Relaxed structures: InGaAsSb

One point defect at a time was put into InGaAsSb: Sb-on-As antisite; As-on-Sb antisite. The perfect cell has 32 atoms. Its lattice was held, and the atoms relaxed.

A neutral Sb-on-As antisite in InGaAsSb (Pmm2), 32-atom cell, relaxed in PBEsol (VASP):
{"group": "Fmm2", "cell": {"a": 17.146, "b": 17.306, "c": 12.248}, "sites": [["As", "4a", 0, 0, 0.7418], ["As", "8b", 0.25, 0.25, 0.2412], ["As", "8c", 0, 0.2475, 0.7411], ["As", "8d", 0.2471, 0, 0.7416], ["Ga", "8d", 0.1234, 0, 0.6328], ["Ga", "8d", 0.1324, 0, 0.1274], ["Ga", "16e", 0.1256, 0.2499, 0.6336], ["In", "8c", 0, 0.1237, 0.8667], ["In", "8c", 0, 0.1319, 0.3714], ["In", "16e", 0.2496, 0.1256, 0.3646], ["Sb", "4a", 0, 0, 0.2418], ["Sb", "16e", 0.1261, 0.1255, 0.5111], ["Sb", "16e", 0.1261, 0.126, 0.0085]]}
